Crystal record: InGaAlVAs4 (Pm)

InGaAlVAs4 was built from InGaAl2As4 (Amm2; itself made from InAs by substitution) by replacing 50% of the Al by V in an ordered pattern.

Method
r2SCAN: meta-GGA DFT (our DFT code), gave the structure
HSE06: hybrid DFT (our DFT code), relaxed for itself
PBEsol: plane-wave DFT (our DFT code), relaxed for itself

Computing times, on virtual CPUs of a shared AMD EPYC server
Method | k-points | One run
r2SCAN (our DFT code) | 9×6×6 | 3.2 min on 2 CPUs
PBEsol (our DFT code) | 9×6×6 | 4.2 min on 1 CPU
r2SCAN+rVV10 (VASP) | 9×6×6 | not given
LMBJ (VASP) | 9×6×6 | not given
B1WC (VASP) | 5×3×3 | not given
HSE06 (our DFT code) | 9×6×6 | 1.9 min on 16 CPUs
PBEsol+DMFT (w2dynamics) | 8×6×6 | not given
One run is the wall time to compute the 8-atom cell from scratch, at fixed geometry with those k-points, plus any analysis of its bands, orbitals and charges, which differs between methods. DMFT's k-points and times are for primitive cells, which can have fewer atoms, and one run covers its bands and all the iterations of its loop.

Bulk InGaAlVAs4 was computed with parallel spins. At its relaxed geometry under PBEsol, the lower of two antiparallel starts ends within 15 meV per magnetic atom, so the true order is left open.

Properties
Band gap (eV): r2SCAN gives 0.36, HSE06 gives 1.20, PBEsol gives 0.00
Formation energy (eV/atom): r2SCAN gives −0.373, HSE06 gives −0.428, PBEsol gives −0.126
Spin moment per atom (μB): r2SCAN gives 0.25, HSE06 gives 0.25, PBEsol gives 0.25
Volume per atom (Å³): r2SCAN gives 24.35, HSE06 gives 24.51, PBEsol gives 23.90
Bulk modulus (GPa): PBEsol gives 66

In r2SCAN the valence edge is mainly V d and As p; the conduction edge is mainly V d. Dynamical mean-field theory (PBEsol+DMFT in w2dynamics; U = 4.9 eV and J = 0.64 eV on V d; a static U of 2 eV on As p) describes the paramagnet at 600 K. Such results depend on U and J, and some true Mott insulators stay metals. The paramagnet is a metal whose carriers scatter strongly off the large moments of V, so no mass enhancement is given. It has unscreened d moments of up to 2.2 μB.

Stability
At 0 K, r2SCAN finds no imaginary vibration at the zone centre.

Structure
data_InGaAlVAs4
_symmetry_space_group_name_H-M 'Pm'
_symmetry_Int_Tables_number 6
_cell_length_a 7.031
_cell_length_b 4.101
_cell_length_c 7.137
_cell_angle_alpha 90
_cell_angle_beta 108.75
_cell_angle_gamma 90
loop_
_atom_site_label
_atom_site_fract_x
_atom_site_fract_y
_atom_site_fract_z
V1 0.1223 0.5 0.3724
Al1 0.6253 0.5 0.8749
Ga1 0.1239 0 0.8752
As1 0.0196 0 0.5078
As2 0.9988 0.5 0.9982
As3 0.4958 0 0.9854
As4 0.4889 0.5 0.5133
In1 0.6254 0 0.3726